Computed properties of Ru3Pd3Ge2Si (Amm2)

Ru3Pd3Ge2Si was modelled from Pt3Pd3Ge2Si (Amm2; itself made from Pd2Ge by substitution) by replacing Pt by Ru.

Our DFT code relaxed the cell in r2SCAN, with our DFT code's soft PAW datasets, plane waves to 500 eV, Gaussian smearing of 0.1 eV. That geometry also served for the hybrid HSE06 (our DFT code). A copy was also relaxed with PBEsol (our DFT code).

Computing times, on virtual CPUs of a shared AMD EPYC server
Method | k-points | One run
r2SCAN (our DFT code) | 9×5×5 | 77 s on 1 CPU
r2SCAN (VASP) | 9×5×5 | not given
PBEsol (our DFT code) | 9×5×5 | 56 s on 1 CPU
LAK (VASP) | 9×5×5 | not given
OFR2 (VASP) | 9×5×5 | not given
HSE06 (our DFT code) | 9×5×5 | 78 s on 6 CPUs
One run is the wall time to compute the 9-atom cell from scratch, at fixed geometry with those k-points, plus any analysis of its bands, orbitals and charges, which differs between methods.

A machine-learned potential finds that this structure, once disturbed, distorts and gains at least 27 meV per atom. HSE06 tends to make a metal's bands too wide and its moments too large, so a GGA is often nearer to measurement. The density of states is a broadened average over interpolated bands, and can be 20% or more from the value at the Fermi level itself.

The crystal is orthorhombic (Amm2). Its primitive cell in JSON:
{"lattice_angstrom": [[3.7785, 0.0, 0.0], [0.0, 5.6777, 3.0298], [0.0, -5.6777, 3.0298]], "species": ["Si", "Ge", "Ge", "Pd", "Pd", "Pd", "Ru", "Ru", "Ru"], "fractional": [[0.5, 0.0239, 0.0239], [0.0, 0.6538, 0.3106], [0.0, 0.3106, 0.6538], [0.5, 0.6047, 0.6047], [0.0, 0.9927, 0.7432], [0.0, 0.7432, 0.9927], [0.5, 0.4033, 0.013], [0.5, 0.013, 0.4033], [0.0, 0.2548, 0.2548]]}

Formation energy (eV/atom): r2SCAN gives −0.264, PBEsol gives −0.292
Volume per atom (Å³): r2SCAN gives 14.44, PBEsol gives 14.18
Bulk modulus (GPa): PBEsol gives 210
Density of states at E_F (states/eV per atom): r2SCAN gives 0.61, HSE06 gives 0.34, PBEsol gives 0.68

It has no band gap in r2SCAN, and the states at the Fermi level are mainly Ru d. It has none in HSE06 either.

At 0 K, PBEsol finds no imaginary vibration at the zone centre, though the machine-learned potential MACE-MPA-0 finds it unstable, with imaginary vibration in a supercell of 72 atoms (down to 72i cm⁻¹).